Relaxed structures: Pb2Sn2S3Se

In Pb2Sn2S3Se, every Pb atom was replaced by Zn, Ge or Cd. Each began in the structure of Pb2Sn2S3Se, and the atoms and the lattice relaxed within its symmetry.

Pb2Sn2S3Se (R3m), relaxed in PBEsol (our DFT code):
{"group": "R3m", "cell": {"a": 4.15, "c": 40.623}, "sites": [["Pb", "3a", 0, 0, 0.001], ["Pb", "3a", 0, 0, 0.7518], ["S", "3a", 0, 0, 0.1281], ["S", "3a", 0, 0, 0.3769], ["S", "3a", 0, 0, 0.8737], ["Se", "3a", 0, 0, 0.6224], ["Sn", "3a", 0, 0, 0.2459], ["Sn", "3a", 0, 0, 0.5002]]}

Pb2Sn2S3Se (R3m), relaxed in r2SCAN (our DFT code):
{"group": "R3m", "cell": {"a": 4.196, "c": 41.697}, "sites": [["Pb", "3a", 0, 0, 0.0013], ["Pb", "3a", 0, 0, 0.2504], ["S", "3a", 0, 0, 0.124], ["S", "3a", 0, 0, 0.6212], ["S", "3a", 0, 0, 0.87], ["Se", "3a", 0, 0, 0.3758], ["Sn", "3a", 0, 0, 0.5016], ["Sn", "3a", 0, 0, 0.7556]]}

Pb2Sn2S3Se (R3m), relaxed in MS-PBEl (VASP):
{"group": "R3m", "cell": {"a": 4.208, "c": 41.81}, "sites": [["Pb", "3a", 0, 0, 0.0012], ["Pb", "3a", 0, 0, 0.2504], ["S", "3a", 0, 0, 0.1241], ["S", "3a", 0, 0, 0.6215], ["S", "3a", 0, 0, 0.8702], ["Se", "3a", 0, 0, 0.3759], ["Sn", "3a", 0, 0, 0.5014], ["Sn", "3a", 0, 0, 0.7553]]}

Pb2Sn2S3Se (R3m), relaxed in HSE06 (our DFT code):
{"group": "R3m", "cell": {"a": 4.21, "c": 41.287}, "sites": [["Pb", "3a", 0, 0, 0.0012], ["Pb", "3a", 0, 0, 0.7518], ["S", "3a", 0, 0, 0.1274], ["S", "3a", 0, 0, 0.3765], ["S", "3a", 0, 0, 0.8737], ["Se", "3a", 0, 0, 0.6226], ["Sn", "3a", 0, 0, 0.2465], ["Sn", "3a", 0, 0, 0.5003]]}

Pb2Sn2S3Se (R3m), relaxed in optB88-vdW (CP2K):
{"group": "R3m", "cell": {"a": 4.278, "c": 42.319}, "sites": [["Pb", "3a", 0, 0, 0.0007], ["Pb", "3a", 0, 0, 0.2502], ["S", "3a", 0, 0, 0.1244], ["S", "3a", 0, 0, 0.6216], ["S", "3a", 0, 0, 0.8709], ["Se", "3a", 0, 0, 0.3755], ["Sn", "3a", 0, 0, 0.5015], ["Sn", "3a", 0, 0, 0.7551]]}

Zn2Sn2S3Se (R3m), unstable to distortion according to a learned potential, relaxed in r2SCAN (our DFT code) (doubtful: it relaxed to a cell whose proportions differ from the given one's by over 8%):
{"group": "R3m", "cell": {"a": 3.851, "c": 50.246}, "sites": [["S", "3a", 0, 0, 0.1381], ["S", "3a", 0, 0, 0.6371], ["S", "3a", 0, 0, 0.902], ["Se", "3a", 0, 0, 0.372], ["Sn", "3a", 0, 0, 0.4994], ["Sn", "3a", 0, 0, 0.7365], ["Zn", "3a", 0, 0, 0.2403], ["Zn", "3a", 0, 0, 0.9745]]}

Ge2Sn2S3Se (R3m), relaxed in r2SCAN (our DFT code) (doubtful: it relaxed to a cell whose proportions differ from the given one's by over 8%):
{"group": "R3m", "cell": {"a": 3.918, "c": 43.734}, "sites": [["Ge", "3a", 0, 0, 0.2575], ["Ge", "3a", 0, 0, 0.9995], ["S", "3a", 0, 0, 0.1207], ["S", "3a", 0, 0, 0.618], ["S", "3a", 0, 0, 0.876], ["Se", "3a", 0, 0, 0.3636], ["Sn", "3a", 0, 0, 0.5099], ["Sn", "3a", 0, 0, 0.7547]]}

Ge2Sn2S3Se (R3m), relaxed in MS-PBEl (VASP):
{"group": "R3m", "cell": {"a": 3.975, "c": 41.269}, "sites": [["Ge", "3a", 0, 0, 0.2561], ["Ge", "3a", 0, 0, 0.9986], ["S", "3a", 0, 0, 0.1223], ["S", "3a", 0, 0, 0.6196], ["S", "3a", 0, 0, 0.877], ["Se", "3a", 0, 0, 0.3656], ["Sn", "3a", 0, 0, 0.5077], ["Sn", "3a", 0, 0, 0.753]]}

Ge2Sn2S3Se (R3m), relaxed in HSE06 (our DFT code) (doubtful: it relaxed to a cell whose proportions differ from the given one's by over 8%):
{"group": "R3m", "cell": {"a": 3.932, "c": 42.936}, "sites": [["Ge", "3a", 0, 0, 0.0007], ["Ge", "3a", 0, 0, 0.7428], ["S", "3a", 0, 0, 0.1238], ["S", "3a", 0, 0, 0.3816], ["S", "3a", 0, 0, 0.8789], ["Se", "3a", 0, 0, 0.6358], ["Sn", "3a", 0, 0, 0.2457], ["Sn", "3a", 0, 0, 0.4907]]}

Cd2Sn2S3Se (R3m), unstable to distortion according to a learned potential, relaxed in r2SCAN (our DFT code):
{"group": "R3m", "cell": {"a": 4.029, "c": 39.339}, "sites": [["Cd", "3a", 0, 0, 0.251], ["Cd", "3a", 0, 0, 0.9945], ["S", "3a", 0, 0, 0.1272], ["S", "3a", 0, 0, 0.6239], ["S", "3a", 0, 0, 0.8807], ["Se", "3a", 0, 0, 0.3702], ["Sn", "3a", 0, 0, 0.5031], ["Sn", "3a", 0, 0, 0.7495]]}

Cd2Sn2S3Se (R3m), unstable to distortion according to a learned potential, relaxed in MS-PBEl (VASP):
{"group": "R3m", "cell": {"a": 4.051, "c": 39.495}, "sites": [["Cd", "3a", 0, 0, 0.005], ["Cd", "3a", 0, 0, 0.7491], ["S", "3a", 0, 0, 0.1197], ["S", "3a", 0, 0, 0.3762], ["S", "3a", 0, 0, 0.873], ["Se", "3a", 0, 0, 0.6296], ["Sn", "3a", 0, 0, 0.2503], ["Sn", "3a", 0, 0, 0.497]]}

Cd2Sn2S3Se (R3m), unstable to distortion according to a learned potential, relaxed in HSE06 (our DFT code):
{"group": "R3m", "cell": {"a": 4.028, "c": 39.396}, "sites": [["Cd", "3a", 0, 0, 0.2509], ["Cd", "3a", 0, 0, 0.9944], ["S", "3a", 0, 0, 0.1272], ["S", "3a", 0, 0, 0.6239], ["S", "3a", 0, 0, 0.8808], ["Se", "3a", 0, 0, 0.3702], ["Sn", "3a", 0, 0, 0.5031], ["Sn", "3a", 0, 0, 0.7494]]}

Cd2Sn2S3Se (R3m), unstable to distortion according to a learned potential, relaxed in optB88-vdW (CP2K):
{"group": "R3m", "cell": {"a": 4.093, "c": 40.013}, "sites": [["Cd", "3a", 0, 0, 0.251], ["Cd", "3a", 0, 0, 0.9939], ["S", "3a", 0, 0, 0.1274], ["S", "3a", 0, 0, 0.6241], ["S", "3a", 0, 0, 0.8819], ["Se", "3a", 0, 0, 0.3696], ["Sn", "3a", 0, 0, 0.5031], ["Sn", "3a", 0, 0, 0.7489]]}

Cd2Sn2S3Se (R3m), held on the lattice of Pb2Sn2S3Se, relaxed in PBEsol (our DFT code):
{"group": "R3m", "cell": {"a": 4.15, "c": 40.622}, "sites": [["Cd", "3a", 0, 0, 0.011], ["Cd", "3a", 0, 0, 0.7546], ["S", "3a", 0, 0, 0.1141], ["S", "3a", 0, 0, 0.3713], ["S", "3a", 0, 0, 0.8689], ["Se", "3a", 0, 0, 0.6265], ["Sn", "3a", 0, 0, 0.2537], ["Sn", "3a", 0, 0, 0.5]]}

Cd2Sn2S3Se (R3m), held on the lattice of Pb2Sn2S3Se, relaxed in r2SCAN (our DFT code):
{"group": "R3m", "cell": {"a": 4.196, "c": 41.663}, "sites": [["Cd", "3a", 0, 0, 0.0138], ["Cd", "3a", 0, 0, 0.7567], ["S", "3a", 0, 0, 0.1113], ["S", "3a", 0, 0, 0.3691], ["S", "3a", 0, 0, 0.867], ["Se", "3a", 0, 0, 0.6251], ["Sn", "3a", 0, 0, 0.2556], ["Sn", "3a", 0, 0, 0.5013]]}

Cd2Sn2S3Se (R3m), held on the lattice of Pb2Sn2S3Se, relaxed in MS-PBEl (VASP):
{"group": "R3m", "cell": {"a": 4.208, "c": 41.749}, "sites": [["Cd", "3a", 0, 0, 0.2422], ["Cd", "3a", 0, 0, 0.9864], ["S", "3a", 0, 0, 0.1327], ["S", "3a", 0, 0, 0.6314], ["S", "3a", 0, 0, 0.8878], ["Se", "3a", 0, 0, 0.3759], ["Sn", "3a", 0, 0, 0.4984], ["Sn", "3a", 0, 0, 0.7452]]}

Cd2Sn2S3Se (R3m), held on the lattice of Pb2Sn2S3Se, relaxed in HSE06 (our DFT code):
{"group": "R3m", "cell": {"a": 4.198, "c": 41.724}, "sites": [["Cd", "3a", 0, 0, 0.0145], ["Cd", "3a", 0, 0, 0.758], ["S", "3a", 0, 0, 0.1114], ["S", "3a", 0, 0, 0.3684], ["S", "3a", 0, 0, 0.8666], ["Se", "3a", 0, 0, 0.6242], ["Sn", "3a", 0, 0, 0.2553], ["Sn", "3a", 0, 0, 0.5015]]}
